MgCdCuO3 (P3m1)

This crystal was derived from MgCdZnO3 (P3m1; itself made from ZnO by substitution) by replacing Zn by Cu.

Method
VASP relaxed the cell in PBEsol, with PBE PAW potentials (O, Mg, Cu, Cd), a 520 eV cutoff, Gaussian smearing of 0.1 eV. A copy was also relaxed with the machine-learned potential MACE-MPA-0.

Computing times, on virtual CPUs of a shared server
Method | k-points | One run
PBEsol (VASP) | 12×12×2 | 5 min on 4 CPUs
MACE-MPA-0 | n/a | under 1 s on 1 CPU
One run is the wall time to compute the 12-atom cell from scratch, at fixed geometry with those k-points, plus any analysis of its bands, orbitals and charges, which differs between methods.

The density of states is a broadened average over interpolated bands, and can be 20% or more from the value at the Fermi level itself. PBEsol often misses the gap of magnetic compounds like this one. The spins were started parallel, and another order may lie lower.

Structure
Trigonal, P3m1 (No. 156), with a = 3.340 Å, c = 16.132 Å
O 1b (1/3, 2/3, 0.2940), 1a (0, 0, 0.0998), 1b (1/3, 2/3, 0.6424), 1a (0, 0, 0.4912), 1b (1/3, 2/3, 0.9423), 1a (0, 0, 0.7905)
Mg 1a (0, 0, 0.9783), 1b (1/3, 2/3, 0.8204)
Cu 1b (1/3, 2/3, 0.5194), 1a (0, 0, 0.6697)
Cd 1b (1/3, 2/3, 0.1589), 1a (0, 0, 0.3537)

Properties
Property | PBEsol | MACE-MPA-0
Formation energy (eV/atom) | −1.344 | n/a
Spin moment per atom (μB) | 0.10 | n/a
Volume per atom (Å³) | 12.99 | 13.48
Bulk modulus (GPa) | n/a | 100
Density of states within 0.4 eV of E_F (states/eV per atom) | 0.43 | n/a

It has no band gap in PBEsol, and the states at the Fermi level are mainly Cu d and O p.

Stability
At 0 K, MACE-MPA-0 finds no imaginary vibration in a supercell of 48 atoms.